Triclinic Li4Cr3MnO8 from first principles

The starting structure is Materials Project mp-756944.

VASP relaxed the atoms and the lattice in PBE+U, with PBE PAW potentials (Li_sv, O, Cr_pv, Mn_pv), a 520 eV cutoff, Gaussian smearing of 0.05 eV, U = 3.7 eV on Cr d, U = 3.9 eV on Mn d and 5×5×5 k-points along the computed cell's own vectors. r2SCAN was run once at that geometry, with no U, from the same starting spins. Its potential for Cr has the 3p shell in the core. The spins are collinear and spin–orbit coupling is left out, so no moment has an orbital part. An atom's moment is the part within a sphere round it, so the atoms' moments needn't add up to the cell's. In a test, such moments on V to Ni lay typically 0.2 to 0.4 μB from measured ordered moments. In a test, a search of spin orders like the one below ended with antiparallel spins for three in four known antiferromagnets, and with parallel ones for seven in eight ferromagnets.

Computing times, on virtual CPUs of a shared server
Method | k-points | Work | Runs | Total CPU time
PBE+U (VASP) | 5×5×5 | 1 cell of 16 atoms, relaxed | 6 | 89 min
r2SCAN (VASP) | 5×5×5 | 1 cell of 16 atoms, fixed geometry | 1 | 42 min
A total includes any relaxation, mostly from another method's geometry, and further runs for band edges, spin states, other properties or references, whose cells and meshes can differ.

The PBE+U formation energy is against the pure elements, each relaxed by the same method but with no U on Cr or Mn. It includes the fitted corrections of Wang et al. (2021) that the Materials Project uses: −0.687 eV for each O, −1.999 eV for each Cr and −1.668 eV for each Mn. In a test on known compounds, such values lay typically 0.05 eV per atom from measured enthalpies, and over 0.18 in one case of ten. It doesn't show whether the crystal is stable against other compounds.

The crystal is triclinic (P-1). Its 16-atom cell in fractional coordinates:
a, b, c = 5.976, 5.973, 5.901 Å; α, β, γ = 119.41°, 120.05°, 58.63°
Li 0.5 0.5 0
Li 0 0.5 0.5
Li 0.5 0 0.5
Li 0 0 0
O 0.2646 0.2598 0.2508
O 0.7695 0.2543 0.7448
O 0.2553 0.7666 0.7415
O 0.7354 0.7402 0.7492
O 0.7441 0.7405 0.2277
O 0.2305 0.7457 0.2552
O 0.7447 0.2334 0.2585
O 0.2559 0.2595 0.7723
Cr 0.5 0 0
Cr 0 0.5 0
Cr 0.5 0.5 0.5
Mn 0 0 0.5

Spin moments in μB, in the same order of atoms:
PBE+U: 0.00 0.00 0.00 0.00 0.01 −0.02 −0.01 0.01 0.05 −0.02 −0.01 0.05 −2.91 2.90 −2.91 3.84
r2SCAN: 0.00 0.00 0.00 0.00 −0.01 0.00 −0.01 −0.01 0.07 0.00 −0.01 0.07 −2.83 2.81 −2.83 3.71

Property | Method and value
Net spin moment of the 16-atom cell | PBE+U gives 1.00 μB, r2SCAN gives 1.00 μB
Formation energy | PBE+U gives −2.341 eV/atom
Volume | PBE+U gives 9.24 Å³ per atom

In PBE+U the state given has antiparallel spins that don't cancel, and a gap at the computed k-points. Its spins started with sizes of 4 μB on Cr and 5 μB on Mn. The crystal was first relaxed from a start with parallel spins, and two other patterns of signs were then tried at that geometry. The lower lay 20 meV per atom of Cr or Mn below the first state, so it was relaxed in its turn and is the one given. The first had parallel spins, with a net moment of 13.00 μB for this cell. An order that wasn't tried may lie lower. The relaxation kept the symmetry of the atoms and their starting spins. Any distortions of under 0.02 Å were then averaged out. The crystal started in the space group C2/m and ended in P-1. That change may belong to this one state at 0 K, and need not be seen in a sample.